Relaxed structures: Si2GeSn

In strained Si2GeSn, one Si atom in 16 (next to 2 Si and 2 Sn) was replaced by V or Ga. All runs used one cell of 32 atoms, in which the atoms and the lattice normal to the strained plane relaxed.

V substituting for Si (next to 2 Si and 2 Sn) in Si2GeSn (Pmm2), under -2.4% of biaxial strain in the (001) plane ({001} on the underlying tetragonal axes), 1 in 16, spin-polarized, relaxed in PBE (VASP):
{"group": "Fmm2", "cell": {"a": 15.989, "b": 16.09, "c": 12.052}, "sites": [["Ge", "16e", 0.1235, 0.1257, 0.234], ["Ge", "16e", 0.1273, 0.1258, 0.7376], ["Si", "4a", 0, 0, 0.01], ["Si", "8b", 0.25, 0.25, 0.0142], ["Si", "8c", 0, 0.2461, 0.5087], ["Si", "8d", 0.1229, 0, 0.1206], ["Si", "8d", 0.1354, 0, 0.6273], ["Si", "8d", 0.2461, 0, 0.0112], ["Si", "16e", 0.1242, 0.2495, 0.6207], ["Sn", "8c", 0, 0.1156, 0.3773], ["Sn", "8c", 0, 0.1265, 0.8769], ["Sn", "16e", 0.2476, 0.1263, 0.3788], ["V", "4a", 0, 0, 0.5326]]}

Ga substituting for Si (next to 2 Si and 2 Sn) in Si2GeSn (Pmm2), under -2.4% of biaxial strain in the (001) plane ({001} on the underlying tetragonal axes), 1 in 16, relaxed in PBE (VASP):
{"group": "Fmm2", "cell": {"a": 15.989, "b": 16.09, "c": 11.991}, "sites": [["Ga", "4a", 0, 0, 0.5178], ["Ge", "16e", 0.1241, 0.1256, 0.2361], ["Ge", "16e", 0.1266, 0.125, 0.7375], ["Si", "4a", 0, 0, 0.012], ["Si", "8b", 0.25, 0.25, 0.0126], ["Si", "8c", 0, 0.2497, 0.5108], ["Si", "8d", 0.1241, 0, 0.1222], ["Si", "8d", 0.1282, 0, 0.6242], ["Si", "8d", 0.2487, 0, 0.013], ["Si", "16e", 0.1249, 0.2496, 0.6217], ["Sn", "8c", 0, 0.1232, 0.3775], ["Sn", "8c", 0, 0.1247, 0.8767], ["Sn", "16e", 0.2488, 0.1252, 0.3788]]}
